Relaxed structures: PtO2

Sheets with different numbers of (0001) layers were taken from layered PtO2, stacked as in the bulk. Each sheet stands free in vacuum, and its atoms and in-plane lattice relaxed.

A sheet of PtO2 (P63mc), 3 layers, relaxed in PBE+D3(BJ) (VASP):
9
Lattice="3.1423 0 0 -1.5712 2.7213 0 0 0 23.3228" pbc="T T F"
O 1.571 0.907 6.45
Pt 0 1.814 7.4
O 0 0 8.345
O 0 1.814 10.719
Pt 1.571 0.907 11.662
O 0 0 12.605
O 1.571 0.907 14.979
Pt 0 1.814 15.921
O 0 0 16.871

A sheet of PtO2 (P63mc), 5 layers, relaxed in PBE+D3(BJ) (VASP):
15
Lattice="3.143 0 0 -1.5715 2.7219 0 0 0 31.7643" pbc="T T F"
O 1.571 0.907 6.418
Pt 0 1.815 7.368
O 0 0 8.312
O 0 1.815 10.691
Pt 1.571 0.907 11.633
O 0 0 12.577
O 1.571 0.907 14.94
Pt 0 1.815 15.882
O 0 0 16.825
O 0 1.815 19.188
Pt 1.571 0.907 20.13
O 0 0 21.074
O 1.571 0.907 23.453
Pt 0 1.815 24.395
O 0 0 25.344
